Relaxed structures: NbMoCo4

In NbMoCo4, one Co atom in 24 (site 2 of 3) was replaced by Zn or Ir. All runs used one cell of 36 atoms, in which the atoms and the lattice relaxed.

NbMoCo4 (P-6m2), relaxed in r2SCAN:
{"group": "P-6m2", "cell": {"a": 4.674, "c": 7.649}, "sites": [["Co", "2h", "1/3", "2/3", 0.2519], ["Co", "3j", 0.5002, 0.0004, 0], ["Co", "3k", 0.1645, 0.3291, 0.5], ["Mo", "2g", 0, 0, 0.173], ["Nb", "2i", "2/3", "1/3", 0.3117]]}

NbMoCo4 (P-6m2), relaxed in PBEsol:
{"group": "P-6m2", "cell": {"a": 4.657, "c": 7.611}, "sites": [["Co", "2h", "1/3", "2/3", 0.2519], ["Co", "3j", 0.5006, 0.0011, 0], ["Co", "3k", 0.1644, 0.3288, 0.5], ["Mo", "2g", 0, 0, 0.1749], ["Nb", "2i", "2/3", "1/3", 0.3115]]}

Zn substituting for Co (site 2 of 3) in NbMoCo4 (P-6m2), 1 in 24, spin-polarized, relaxed in r2SCAN:
{"group": "Amm2", "cell": {"a": 7.752, "b": 14.243, "c": 8.281}, "sites": [["Co", "2b", 0.5, 0, 0.4947], ["Co", "4c", 0.2532, 0, 0.6632], ["Co", "4d", 0, 0.0829, 0.086], ["Co", "4d", 0, 0.0851, 0.5793], ["Co", "4d", 0, 0.1676, 0.3364], ["Co", "4d", 0, 0.2487, 0.5828], ["Co", "4e", 0.5, 0.0815, 0.2519], ["Co", "4e", 0.5, 0.0853, 0.7514], ["Co", "4e", 0.5, 0.1664, 0.9958], ["Co", "4e", 0.5, 0.2483, 0.7513], ["Co", "8f", 0.2507, 0.1671, 0.1679], ["Mo", "4c", 0.1863, 0, 0.3326], ["Mo", "8f", 0.1868, 0.1662, 0.8337], ["Nb", "4c", 0.3061, 0, 0.0019], ["Nb", "8f", 0.3048, 0.167, 0.4997], ["Zn", "2a", 0, 0, 0.8348]]}

Zn substituting for Co (site 2 of 3) in NbMoCo4 (P-6m2), 1 in 24, spin-polarized, relaxed in PBEsol:
{"group": "Amm2", "cell": {"a": 7.629, "b": 14.027, "c": 8.065}, "sites": [["Co", "2b", 0.5, 0, 0.5022], ["Co", "4c", 0.2539, 0, 0.3378], ["Co", "4d", 0, 0.0836, 0.914], ["Co", "4d", 0, 0.0851, 0.4214], ["Co", "4d", 0, 0.1667, 0.6668], ["Co", "4d", 0, 0.2494, 0.9188], ["Co", "4e", 0.5, 0.0824, 0.7492], ["Co", "4e", 0.5, 0.0838, 0.2469], ["Co", "4e", 0.5, 0.1663, 0.0017], ["Co", "4e", 0.5, 0.2485, 0.2487], ["Co", "8f", 0.2519, 0.1676, 0.8341], ["Mo", "4c", 0.1758, 0, 0.6673], ["Mo", "8f", 0.1788, 0.1706, 0.165], ["Nb", "4c", 0.313, 0, 0.9981], ["Nb", "8f", 0.3122, 0.1653, 0.4986], ["Zn", "2a", 0, 0, 0.1652]]}

Ir substituting for Co (site 2 of 3) in NbMoCo4 (P-6m2), 1 in 24, spin-polarized, relaxed in r2SCAN:
{"group": "Amm2", "cell": {"a": 7.753, "b": 14.265, "c": 8.315}, "sites": [["Co", "2b", 0.5, 0, 0.493], ["Co", "4c", 0.255, 0, 0.6586], ["Co", "4d", 0, 0.084, 0.0927], ["Co", "4d", 0, 0.0854, 0.5769], ["Co", "4d", 0, 0.1692, 0.3377], ["Co", "4d", 0, 0.2488, 0.5831], ["Co", "4e", 0.5, 0.0819, 0.2517], ["Co", "4e", 0.5, 0.0849, 0.7528], ["Co", "4e", 0.5, 0.1663, 0.9968], ["Co", "4e", 0.5, 0.2474, 0.7525], ["Co", "8f", 0.2513, 0.1669, 0.1663], ["Ir", "2a", 0, 0, 0.8385], ["Mo", "4c", 0.186, 0, 0.3336], ["Mo", "8f", 0.1868, 0.1665, 0.8318], ["Nb", "4c", 0.3041, 0, 0.0014], ["Nb", "8f", 0.3053, 0.1674, 0.5001]]}

Ir substituting for Co (site 2 of 3) in NbMoCo4 (P-6m2), 1 in 24, spin-polarized, relaxed in PBEsol:
{"group": "Amm2", "cell": {"a": 7.625, "b": 14.022, "c": 8.128}, "sites": [["Co", "2b", 0.5, 0, 0.1731], ["Co", "4c", 0.2554, 0, 0.0081], ["Co", "4d", 0, 0.0835, 0.5741], ["Co", "4d", 0, 0.0844, 0.0921], ["Co", "4d", 0, 0.1709, 0.3326], ["Co", "4d", 0, 0.2496, 0.0834], ["Co", "4e", 0.5, 0.0826, 0.4157], ["Co", "4e", 0.5, 0.0846, 0.9169], ["Co", "4e", 0.5, 0.1667, 0.6693], ["Co", "4e", 0.5, 0.2487, 0.9157], ["Co", "8f", 0.2523, 0.1671, 0.4987], ["Ir", "2a", 0, 0, 0.8322], ["Mo", "4c", 0.175, 0, 0.3345], ["Mo", "8f", 0.1774, 0.169, 0.831], ["Nb", "4c", 0.3148, 0, 0.6656], ["Nb", "8f", 0.3114, 0.1665, 0.165]]}
